Relaxed structures: AlBNAs

In AlBNAs, every As atom was replaced by P or Sb. Each began in the structure of AlBNAs, and the atoms and the lattice relaxed within its symmetry.

AlBNAs (P-6m2), unstable to distortion according to a learned potential, relaxed in PBE+D3 (Quantum ESPRESSO):
{"group": "P-6m2", "cell": {"a": 3.261, "c": 6.865}, "sites": [["Al", "1a", 0, 0, 0], ["As", "1d", "1/3", "2/3", 0.5], ["B", "1b", 0, 0, 0.5], ["N", "1e", "2/3", "1/3", 0]]}

AlBNAs (P-6m2), unstable to distortion according to a learned potential, relaxed in vdW-DF-C09 (SIESTA):
{"group": "P-6m2", "cell": {"a": 3.282, "c": 6.478}, "sites": [["Al", "1a", 0, 0, 0], ["As", "1d", "1/3", "2/3", 0.5], ["B", "1b", 0, 0, 0.5], ["N", "1e", "2/3", "1/3", 0]]}

AlBNP (P-6m2), relaxed in PBE+D3 (Quantum ESPRESSO):
{"group": "P-6m2", "cell": {"a": 3.163, "c": 6.877}, "sites": [["Al", "1a", 0, 0, 0], ["B", "1b", 0, 0, 0.5], ["N", "1e", "2/3", "1/3", 0], ["P", "1d", "1/3", "2/3", 0.5]]}

AlBNP (P-6m2), relaxed in vdW-DF-C09 (SIESTA):
{"group": "P-6m2", "cell": {"a": 3.196, "c": 6.379}, "sites": [["Al", "1a", 0, 0, 0], ["B", "1b", 0, 0, 0.5], ["N", "1e", "2/3", "1/3", 0], ["P", "1d", "1/3", "2/3", 0.5]]}

AlBNSb (P-6m2), unstable to distortion according to a learned potential, relaxed in PBE+D3(BJ) (VASP):
{"group": "P-6m2", "cell": {"a": 3.478, "c": 6.157}, "sites": [["Al", "1a", 0, 0, 0], ["B", "1b", 0, 0, 0.5], ["N", "1e", "2/3", "1/3", 0], ["Sb", "1d", "1/3", "2/3", 0.5]]}

AlBNSb (P-6m2), unstable to distortion according to a learned potential, relaxed in PBE+D3 (Quantum ESPRESSO):
{"group": "P-6m2", "cell": {"a": 3.473, "c": 6.566}, "sites": [["Al", "1a", 0, 0, 0], ["B", "1b", 0, 0, 0.5], ["N", "1e", "2/3", "1/3", 0], ["Sb", "1d", "1/3", "2/3", 0.5]]}

AlBNSb (P-6m2), unstable to distortion according to a learned potential, relaxed in vdW-DF-C09 (SIESTA):
{"group": "P-6m2", "cell": {"a": 3.502, "c": 6.211}, "sites": [["Al", "1a", 0, 0, 0], ["B", "1b", 0, 0, 0.5], ["N", "1e", "2/3", "1/3", 0], ["Sb", "1d", "1/3", "2/3", 0.5]]}

AlBNP (P-6m2), held on the lattice of AlBNAs, relaxed in PBE+D3(BJ) (VASP):
{"group": "P-6m2", "cell": {"a": 3.253, "c": 6.506}, "sites": [["Al", "1a", 0, 0, 0], ["B", "1b", 0, 0, 0.5], ["N", "1e", "2/3", "1/3", 0], ["P", "1d", "1/3", "2/3", 0.5]]}

AlBNP (P-6m2), held on the lattice of AlBNAs, relaxed in PBE+D3 (Quantum ESPRESSO):
{"group": "P-6m2", "cell": {"a": 3.261, "c": 6.865}, "sites": [["Al", "1a", 0, 0, 0], ["B", "1b", 0, 0, 0.5], ["N", "1e", "2/3", "1/3", 0], ["P", "1d", "1/3", "2/3", 0.5]]}

AlBNP (P-6m2), held on the lattice of AlBNAs, relaxed in vdW-DF-C09 (SIESTA):
{"group": "P-6m2", "cell": {"a": 3.282, "c": 6.477}, "sites": [["Al", "1a", 0, 0, 0], ["B", "1b", 0, 0, 0.5], ["N", "1e", "2/3", "1/3", 0], ["P", "1d", "1/3", "2/3", 0.5]]}
